Relaxed structures: NiTeO

In NiTeO, a fraction x of the Ni atoms was replaced by Co. Every composition used one cell of 12 atoms with 4 of these sites, and the atoms and the lattice relaxed.

NiTeO (P4/nmm), relaxed in PBEsol (our DFT code):
{"group": "P4/nmm", "origin": 2, "cell": {"a": 3.696, "c": 7.713}, "sites": [["Ni", "2c", 0.25, 0.25, 0.9348], ["O", "2a", 0.25, 0.75, 0], ["Te", "2c", 0.25, 0.25, 0.6113]]}

NiTeO (P4/nmm), relaxed in r2SCAN (our DFT code):
{"group": "P4/nmm", "origin": 2, "cell": {"a": 3.798, "c": 7.384}, "sites": [["Ni", "2c", 0.25, 0.25, 0.9455], ["O", "2a", 0.25, 0.75, 0], ["Te", "2c", 0.25, 0.25, 0.5916]]}

NiTeO (P4/nmm), relaxed in OFR2 (VASP):
{"group": "P4/nmm", "origin": 2, "cell": {"a": 3.706, "c": 7.712}, "sites": [["Ni", "2c", 0.25, 0.25, 0.9362], ["O", "2a", 0.25, 0.75, 0], ["Te", "2c", 0.25, 0.25, 0.6112]]}

NiTeO (P4/nmm), relaxed in HSE12s (our DFT code) (doubtful: it relaxed to a cell whose proportions differ from the given one's by over 8%):
{"group": "P4/nmm", "origin": 2, "cell": {"a": 3.819, "c": 8.847}, "sites": [["Ni", "2c", 0.25, 0.25, 0.9839], ["O", "2a", 0.25, 0.75, 0], ["Te", "2c", 0.25, 0.25, 0.5548]]}

CoNi3Te4O4 (I4mm), spin-polarized, relaxed in r2SCAN (our DFT code) (doubtful):
{"group": "I4mm", "cell": {"a": 5.331, "c": 15.316}, "sites": [["Co", "2a", 0, 0, 0.7749], ["Ni", "2a", 0, 0, 0.2852], ["Ni", "4b", 0, 0.5, 0.2222], ["O", "8c", 0.2448, 0.2448, 0.7503], ["Te", "2a", 0, 0, 0.4507], ["Te", "2a", 0, 0, 0.9317], ["Te", "4b", 0, 0.5, 0.0559]]}

CoNiTe2O2 (P4mm), spin-polarized, relaxed in r2SCAN (our DFT code) (doubtful):
{"group": "P4mm", "cell": {"a": 3.74, "c": 7.667}, "sites": [["Co", "1b", 0.5, 0.5, 0.0595], ["Ni", "1a", 0, 0, 0.9437], ["O", "2c", 0, 0.5, 0.0039], ["Te", "1a", 0, 0, 0.6125], ["Te", "1b", 0.5, 0.5, 0.3765]]}

CoNiTe2O2 (P4mm), spin-polarized, relaxed in OFR2 (VASP):
{"group": "P4mm", "cell": {"a": 3.708, "c": 7.61}, "sites": [["Co", "1b", 0.5, 0.5, 0.0614], ["Ni", "1a", 0, 0, 0.9417], ["O", "2c", 0, 0.5, 0.0037], ["Te", "1a", 0, 0, 0.6114], ["Te", "1b", 0.5, 0.5, 0.3781]]}

CoTeO (P4/nmm), spin-polarized, relaxed in PBEsol (our DFT code) (doubtful: the run may have ended in a false, metastable or unconverged electronic or spin state):
{"group": "P4/nmm", "origin": 2, "cell": {"a": 3.89, "c": 6.743}, "sites": [["Co", "2c", 0.25, 0.25, 0.9483], ["O", "2a", 0.25, 0.75, 0], ["Te", "2c", 0.25, 0.25, 0.5771]]}

CoTeO (P4/nmm), spin-polarized, relaxed in r2SCAN (our DFT code) (doubtful):
{"group": "P4/nmm", "origin": 2, "cell": {"a": 3.986, "c": 6.863}, "sites": [["Co", "2c", 0.25, 0.25, 0.9443], ["O", "2a", 0.25, 0.75, 0], ["Te", "2c", 0.25, 0.25, 0.562]]}

CoTeO (P4/nmm), spin-polarized, relaxed in OFR2 (VASP):
{"group": "P4/nmm", "origin": 2, "cell": {"a": 3.928, "c": 6.712}, "sites": [["Co", "2c", 0.25, 0.25, 0.9455], ["O", "2a", 0.25, 0.75, 0], ["Te", "2c", 0.25, 0.25, 0.5672]]}

CoTeO (P4/nmm), spin-polarized, relaxed in HSE12s (our DFT code) (doubtful):
{"group": "P4/nmm", "origin": 2, "cell": {"a": 4.002, "c": 7.182}, "sites": [["Co", "2c", 0.25, 0.25, 0.9593], ["O", "2a", 0.25, 0.75, 0], ["Te", "2c", 0.25, 0.25, 0.5571]]}

CoTeO (P4/nmm), spin-polarized, relaxed in HSE06 (our DFT code) (doubtful):
{"group": "P4/nmm", "origin": 2, "cell": {"a": 3.997, "c": 7.054}, "sites": [["Co", "2c", 0.25, 0.25, 0.9487], ["O", "2a", 0.25, 0.75, 0], ["Te", "2c", 0.25, 0.25, 0.5585]]}
